Crystal record: Ta5TiC2N4 (Cm)

Ta5TiC2N4 was built from Ta5NbC2N4 (Cm; itself made from TaN by substitution) by replacing Nb by Ti.

VASP relaxed the cell in PBE, with PBE PAW potentials (C, N, Ti_sv, Ta_pv), a 520 eV cutoff, Gaussian smearing of 0.1 eV. A copy was also relaxed with the machine-learned potential PET-OMat-S.

Computing times, on virtual CPUs of a shared server
Method | k-points | One run
PBE (VASP) | 6×6×7 | 2.9 min on 4 CPUs
r2SCAN (VASP) | 6×6×7 | 5.2 min on 4 CPUs
PET-OMat-S | n/a | under 1 s on 1 CPU
One run is the wall time to compute the 12-atom cell from scratch, at fixed geometry with those k-points, plus any analysis of its bands, orbitals and charges, which differs between methods.

The density of states is a broadened average over interpolated bands, and can be 20% or more from the value at the Fermi level itself. The formation energy's elemental references include diamond-cubic C.

data_Ta5TiC2N4
_symmetry_space_group_name_H-M 'Cm'
_symmetry_Int_Tables_number 8
_cell_length_a 10.45
_cell_length_b 5.872
_cell_length_c 5.236
_cell_angle_alpha 90
_cell_angle_beta 119.21
_cell_angle_gamma 90
loop_
_atom_site_label
_atom_site_fract_x
_atom_site_fract_y
_atom_site_fract_z
C1 0.1959 0 0.0017
C2 0.5013 0 0.3957
N1 0.8076 0 0.6167
N2 0.697 0 0.0026
N3 0.0008 0 0.3866
N4 0.3033 0 0.6054
Ti1 0.9961 0 0.9988
Ta1 0.3337 0.248 0.3331
Ta2 0.1665 0.2496 0.6674
Ta3 0.4976 0 0.9913

Formation energy (eV/atom): PBE gives −0.902, PET-OMat-S gives −0.942
Volume per atom (Å³): PBE gives 11.69, PET-OMat-S gives 11.62
Bulk modulus (GPa): PET-OMat-S gives 285
Density of states within 0.4 eV of E_F (states/eV per atom): PBE gives 0.34

It has no band gap in PBE, and the states at the Fermi level are mainly Ta d and Ti d.

At 0 K, PET-OMat-S finds no imaginary vibration in a supercell of 24 atoms.